Relaxed structures: MgZn5O6

In MgZn5O6, one Zn atom in 10 (site 2 of 3) was replaced by Mn, Ga or In. All runs used one cell of 24 atoms, in which the atoms and the lattice relaxed.

Mn substituting for Zn (site 2 of 3) in MgZn5O6 (R3), 1 in 10, spin-polarized, relaxed in PBE (VASP):
24
Lattice="2.8541 4.9434 0 -2.8541 4.9434 0 -2.8541 -1.6478 10.5917" pbc="T T T"
Zn 0 0 0.002
Mg 0 6.591 0.021
O -0.959 1.65 0.622
O -0.946 4.949 0.622
O -0.949 8.232 0.622
Zn -0.933 1.655 2.63
Zn -0.954 4.924 2.63
Zn -0.967 8.251 2.63
O 0 6.591 3.234
O 0 3.296 3.31
O -2.854 4.943 3.281
Mn -2.854 1.648 5.301
Mg 0 3.296 5.306
Zn -2.854 4.943 5.301
O -0.911 1.658 5.938
O -3.834 3.325 5.938
O -0.963 4.904 5.938
Zn -0.942 1.634 7.949
Zn -3.798 3.311 7.949
Zn -0.968 4.942 7.949
O -2.854 1.648 8.568
O 0 3.296 8.576
O -2.854 4.943 8.62
Zn -2.854 1.648 10.587

Ga substituting for Zn (site 2 of 3) in MgZn5O6 (R3), 1 in 10, relaxed in PBE (VASP):
24
Lattice="2.854 4.9433 0 -2.854 4.9433 0 -2.854 -1.6478 10.6217" pbc="T T T"
Zn 0 0 0
Zn 0 3.296 0.022
O -0.975 1.645 0.633
O -0.942 4.966 0.633
O -0.937 8.219 0.633
Zn -0.923 1.656 2.63
Zn -0.959 4.915 2.63
Zn -0.972 8.26 2.63
O 0 3.296 3.333
O -2.854 4.943 3.301
O 0 6.591 3.382
Mg 0 3.296 5.31
Zn -2.854 4.943 5.294
Ga 0 6.591 5.293
O -1.039 1.668 5.909
O -3.78 3.21 5.909
O -0.89 5.009 5.909
Zn -0.96 1.638 7.998
Zn -3.792 3.293 7.998
Zn -0.956 4.956 7.998
O -2.854 1.648 8.614
O 0 3.296 8.57
O -2.854 4.943 8.606
Mg -2.854 4.943 10.612

In substituting for Zn (site 2 of 3) in MgZn5O6 (R3), 1 in 10, relaxed in PBE (VASP):
24
Lattice="2.8806 4.9894 0 -2.8806 4.9894 0 -2.8806 -1.6631 10.6846" pbc="T T T"
Zn -2.881 4.989 0.012
Mg 0 6.652 0.042
O -0.963 1.671 0.609
O -0.952 4.988 0.609
O -0.966 8.31 0.609
Zn -0.906 1.676 2.611
Zn -0.976 4.936 2.611
Zn -0.998 8.356 2.611
O 0 6.652 3.194
O 0 3.326 3.344
O -2.881 4.989 3.295
Mg 0 3.326 5.339
Zn -2.881 4.989 5.309
In 0 6.652 5.338
O -0.867 1.675 6.023
O -3.898 3.401 6.023
O -0.996 4.902 6.023
Zn -0.933 1.649 8.084
Zn -3.842 3.357 8.084
Zn -0.986 4.973 8.084
O -2.881 1.663 8.613
O 0 3.326 8.67
O -2.881 4.989 8.725
Zn -2.881 1.663 10.657
